Relaxed structures: Cd4S2SeTe

Hydrostatic pressure was applied to Cd4S2SeTe. The atoms and the lattice relaxed at each pressure.

Cd4S2SeTe (Pmm2), unstable to distortion according to a learned potential, relaxed in rev-vdW-DF2 (VASP):
{"group": "Pmm2", "cell": {"a": 3.876, "b": 3.946, "c": 12.932}, "sites": [["Cd", "1a", 0, 0, 0.8164], ["Cd", "1b", 0, 0.5, 0.1731], ["Cd", "1c", 0.5, 0, 0.3557], ["Cd", "1d", 0.5, 0.5, 0.6406], ["S", "1a", 0, 0, 0.6156], ["S", "1b", 0, 0.5, 0.3763], ["Se", "1c", 0.5, 0, 0.1408], ["Te", "1d", 0.5, 0.5, 0.8815]]}

Cd4S2SeTe (Pmm2), at 1.5 GPa, relaxed in rev-vdW-DF2 (VASP):
{"group": "Pmm2", "cell": {"a": 3.837, "b": 3.935, "c": 12.536}, "sites": [["Cd", "1a", 0, 0, 0.8184], ["Cd", "1b", 0, 0.5, 0.1697], ["Cd", "1c", 0.5, 0, 0.3595], ["Cd", "1d", 0.5, 0.5, 0.6373], ["S", "1a", 0, 0, 0.6126], ["S", "1b", 0, 0.5, 0.3786], ["Se", "1c", 0.5, 0, 0.1385], ["Te", "1d", 0.5, 0.5, 0.8855]]}

Cd4S2SeTe (Pmm2), at 3 GPa, relaxed in rev-vdW-DF2 (VASP):
{"group": "Pmm2", "cell": {"a": 3.806, "b": 3.925, "c": 12.266}, "sites": [["Cd", "1a", 0, 0, 0.8199], ["Cd", "1b", 0, 0.5, 0.167], ["Cd", "1c", 0.5, 0, 0.3624], ["Cd", "1d", 0.5, 0.5, 0.6349], ["S", "1a", 0, 0, 0.6106], ["S", "1b", 0, 0.5, 0.3799], ["Se", "1c", 0.5, 0, 0.1373], ["Te", "1d", 0.5, 0.5, 0.888]]}

Cd4S2SeTe (Pmm2), at 4.5 GPa, relaxed in rev-vdW-DF2 (VASP):
{"group": "Pmm2", "cell": {"a": 3.778, "b": 3.916, "c": 12.055}, "sites": [["Cd", "1a", 0, 0, 0.8211], ["Cd", "1b", 0, 0.5, 0.1647], ["Cd", "1c", 0.5, 0, 0.365], ["Cd", "1d", 0.5, 0.5, 0.6332], ["S", "1a", 0, 0, 0.6091], ["S", "1b", 0, 0.5, 0.3806], ["Se", "1c", 0.5, 0, 0.1366], ["Te", "1d", 0.5, 0.5, 0.8897]]}
